Relaxed structures: Ta2Mo2Se5Te3

In Ta2Mo2Se5Te3, one Te atom in 9 (site 1 of 3) was replaced by P, I or Bi. All runs used one cell of 36 atoms, in which the atoms and the lattice relaxed.

P substituting for Te (site 1 of 3) in Ta2Mo2Se5Te3 (P3m1), 1 in 9, spin-polarized, relaxed in r2SCAN+rVV10:
{"group": "P31m", "cell": {"a": 5.979, "c": 26.841}, "sites": [["Mo", "1a", 0, 0, 0.1243], ["Mo", "1a", 0, 0, 0.6308], ["Mo", "2b", "1/3", "2/3", 0.1242], ["Mo", "2b", "1/3", "2/3", 0.6303], ["P", "1a", 0, 0, 0.4207], ["Se", "1a", 0, 0, 0.2998], ["Se", "1a", 0, 0, 0.9466], ["Se", "2b", "1/3", "2/3", 0.3043], ["Se", "2b", "1/3", "2/3", 0.9467], ["Se", "3c", 0, 0.3332, 0.0643], ["Se", "3c", 0, 0.3337, 0.1843], ["Se", "3c", 0, 0.334, 0.6897], ["Ta", "3c", 0, 0.3245, 0.3648], ["Ta", "3c", 0, 0.3333, 0.886], ["Te", "1a", 0, 0, 0.8138], ["Te", "2b", "1/3", "2/3", 0.4363], ["Te", "2b", "1/3", "2/3", 0.8138], ["Te", "3c", 0, 0.3315, 0.5618]]}

P substituting for Te (site 1 of 3) in Ta2Mo2Se5Te3 (P3m1), 1 in 9, spin-polarized, relaxed in rVV10:
{"group": "P31m", "cell": {"a": 6.065, "c": 26.954}, "sites": [["Mo", "1a", 0, 0, 0.1243], ["Mo", "1a", 0, 0, 0.6312], ["Mo", "2b", "1/3", "2/3", 0.1241], ["Mo", "2b", "1/3", "2/3", 0.6306], ["P", "1a", 0, 0, 0.4199], ["Se", "1a", 0, 0, 0.2985], ["Se", "1a", 0, 0, 0.9476], ["Se", "2b", "1/3", "2/3", 0.3029], ["Se", "2b", "1/3", "2/3", 0.9476], ["Se", "3c", 0, 0.3332, 0.0635], ["Se", "3c", 0, 0.3337, 0.1851], ["Se", "3c", 0, 0.3341, 0.6909], ["Ta", "3c", 0, 0.325, 0.3646], ["Ta", "3c", 0, 0.3333, 0.8862], ["Te", "1a", 0, 0, 0.8134], ["Te", "2b", "1/3", "2/3", 0.4369], ["Te", "2b", "1/3", "2/3", 0.8134], ["Te", "3c", 0, 0.3314, 0.5612]]}

I substituting for Te (site 1 of 3) in Ta2Mo2Se5Te3 (P3m1), 1 in 9, spin-polarized, relaxed in r2SCAN+rVV10:
{"group": "P31m", "cell": {"a": 6.001, "c": 26.917}, "sites": [["I", "1a", 0, 0, 0.4321], ["Mo", "1a", 0, 0, 0.124], ["Mo", "1a", 0, 0, 0.6318], ["Mo", "2b", "1/3", "2/3", 0.124], ["Mo", "2b", "1/3", "2/3", 0.6316], ["Se", "1a", 0, 0, 0.3016], ["Se", "1a", 0, 0, 0.9471], ["Se", "2b", "1/3", "2/3", 0.3001], ["Se", "2b", "1/3", "2/3", 0.9471], ["Se", "3c", 0, 0.3332, 0.1837], ["Se", "3c", 0, 0.3334, 0.0643], ["Se", "3c", 0, 0.3336, 0.6908], ["Ta", "3c", 0, 0.3333, 0.8868], ["Ta", "3c", 0, 0.3387, 0.3605], ["Te", "1a", 0, 0, 0.815], ["Te", "2b", "1/3", "2/3", 0.4322], ["Te", "2b", "1/3", "2/3", 0.815], ["Te", "3c", 0, 0.3331, 0.5635]]}

I substituting for Te (site 1 of 3) in Ta2Mo2Se5Te3 (P3m1), 1 in 9, spin-polarized, relaxed in rVV10:
{"group": "P31m", "cell": {"a": 6.09, "c": 27.017}, "sites": [["I", "1a", 0, 0, 0.4332], ["Mo", "1a", 0, 0, 0.1237], ["Mo", "1a", 0, 0, 0.6321], ["Mo", "2b", "1/3", "2/3", 0.1237], ["Mo", "2b", "1/3", "2/3", 0.6319], ["Se", "1a", 0, 0, 0.3007], ["Se", "1a", 0, 0, 0.9478], ["Se", "2b", "1/3", "2/3", 0.2991], ["Se", "2b", "1/3", "2/3", 0.9478], ["Se", "3c", 0, 0.3332, 0.1842], ["Se", "3c", 0, 0.3334, 0.0632], ["Se", "3c", 0, 0.3336, 0.6919], ["Ta", "3c", 0, 0.3333, 0.8867], ["Ta", "3c", 0, 0.3388, 0.3605], ["Te", "1a", 0, 0, 0.8143], ["Te", "2b", "1/3", "2/3", 0.4332], ["Te", "2b", "1/3", "2/3", 0.8143], ["Te", "3c", 0, 0.3331, 0.5628]]}

Bi substituting for Te (site 1 of 3) in Ta2Mo2Se5Te3 (P3m1), 1 in 9, spin-polarized, relaxed in r2SCAN+rVV10:
{"group": "P31m", "cell": {"a": 5.953, "c": 27.22}, "sites": [["Bi", "1a", 0, 0, 0.4422], ["Mo", "1a", 0, 0, 0.1225], ["Mo", "1a", 0, 0, 0.634], ["Mo", "2b", "1/3", "2/3", 0.1225], ["Mo", "2b", "1/3", "2/3", 0.6344], ["Se", "1a", 0, 0, 0.2968], ["Se", "1a", 0, 0, 0.9474], ["Se", "2b", "1/3", "2/3", 0.2977], ["Se", "2b", "1/3", "2/3", 0.9474], ["Se", "3c", 0, 0.3329, 0.693], ["Se", "3c", 0, 0.3333, 0.1817], ["Se", "3c", 0, 0.3334, 0.0631], ["Ta", "3c", 0, 0.3265, 0.3571], ["Ta", "3c", 0, 0.3334, 0.8874], ["Te", "1a", 0, 0, 0.816], ["Te", "2b", "1/3", "2/3", 0.4296], ["Te", "2b", "1/3", "2/3", 0.8159], ["Te", "3c", 0, 0.3344, 0.5664]]}

Bi substituting for Te (site 1 of 3) in Ta2Mo2Se5Te3 (P3m1), 1 in 9, spin-polarized, relaxed in rVV10:
{"group": "P31m", "cell": {"a": 6.04, "c": 27.342}, "sites": [["Bi", "1a", 0, 0, 0.4436], ["Mo", "1a", 0, 0, 0.1223], ["Mo", "1a", 0, 0, 0.6343], ["Mo", "2b", "1/3", "2/3", 0.1223], ["Mo", "2b", "1/3", "2/3", 0.6348], ["Se", "1a", 0, 0, 0.2954], ["Se", "1a", 0, 0, 0.948], ["Se", "2b", "1/3", "2/3", 0.2967], ["Se", "2b", "1/3", "2/3", 0.9479], ["Se", "3c", 0, 0.3328, 0.6942], ["Se", "3c", 0, 0.3333, 0.1824], ["Se", "3c", 0, 0.3334, 0.0621], ["Ta", "3c", 0, 0.3264, 0.357], ["Ta", "3c", 0, 0.3333, 0.8872], ["Te", "1a", 0, 0, 0.8153], ["Te", "2b", "1/3", "2/3", 0.4305], ["Te", "2b", "1/3", "2/3", 0.8153], ["Te", "3c", 0, 0.3346, 0.5659]]}
